Relaxed structures: ZrTi2GeO8

Shear strain was applied to ZrTi2GeO8 between [100] and [010]. The strain is the decrease of the right angle between them, in hundredths of a radian. Indices refer to the conventional cell of the ordered crystal (Cm). Only the atoms relaxed in the strained cells.

ZrTi2GeO8 (Cm), relaxed in LDA (VASP):
{"group": "Cm", "cell": {"a": 10.569, "b": 3.772, "c": 7.536, "beta": 111.62}, "sites": [["Ge", "2a", 0.2415, 0, 0.875], ["O", "2a", 0.0424, 0, 0.2635], ["O", "2a", 0.0452, 0, 0.7745], ["O", "2a", 0.2002, 0, 0.0914], ["O", "2a", 0.205, 0, 0.615], ["O", "2a", 0.2869, 0.5, 0.8952], ["O", "2a", 0.3152, 0.5, 0.4357], ["O", "2a", 0.4356, 0, 0.9667], ["O", "2a", 0.4733, 0, 0.4671], ["Ti", "2a", 0.0092, 0, 0.4989], ["Ti", "2a", 0.4886, 0.5, 0.9897], ["Zr", "2a", 0.2569, 0, 0.3775]]}

ZrTi2GeO8 (Cm), +1.5% shear strain between [100] and [010], relaxed in LDA (VASP):
12
Lattice="5.2711 -1.8461 -0.0004 5.2995 1.9252 -0.0004 -2.7766 -0.0208 7.0053" pbc="T T T"
O 1.862 0.046 0.64
O -0.283 -0.027 1.846
Zr 1.667 0.033 2.644
O 7.408 0.068 3.051
O 3.706 0.019 3.271
Ti -1.288 -0.037 3.495
O 0.459 0.018 4.308
O -1.672 -0.031 5.425
Ge 0.123 0.014 6.129
O 5.833 0.053 6.271
O 1.92 0.006 6.772
Ti 7.703 0.044 6.932

ZrTi2GeO8 (Cm), +3% shear strain between [100] and [010], relaxed in LDA (VASP):
12
Lattice="5.257 -1.8066 -0.0004 5.3137 1.9648 -0.0004 -2.7766 -0.0415 7.0053" pbc="T T T"
O 1.86 0.091 0.639
O -0.281 -0.054 1.847
Zr 1.666 0.066 2.644
O 7.41 0.136 3.049
O 3.705 0.037 3.27
Ti 4.025 1.892 3.495
O 0.459 0.035 4.308
O -1.672 -0.062 5.425
Ge 0.123 0.028 6.13
O 5.833 0.107 6.272
O 1.92 0.013 6.772
Ti 7.703 0.087 6.933

ZrTi2GeO8 (Cm), +4.5% shear strain between [100] and [010], relaxed in LDA (VASP):
12
Lattice="5.2428 -1.7671 -0.0004 5.3279 2.0043 -0.0004 -2.7766 -0.0623 7.0053" pbc="T T T"
O 1.858 0.136 0.638
O -0.279 -0.081 1.847
Zr 1.664 0.099 2.644
O 7.413 0.205 3.046
O 3.704 0.055 3.269
Ti 4.039 1.896 3.497
O 0.458 0.053 4.308
O -1.672 -0.093 5.425
Ge 0.123 0.041 6.13
O 5.835 0.16 6.274
O 1.918 0.019 6.772
Ti 2.46 1.898 6.934
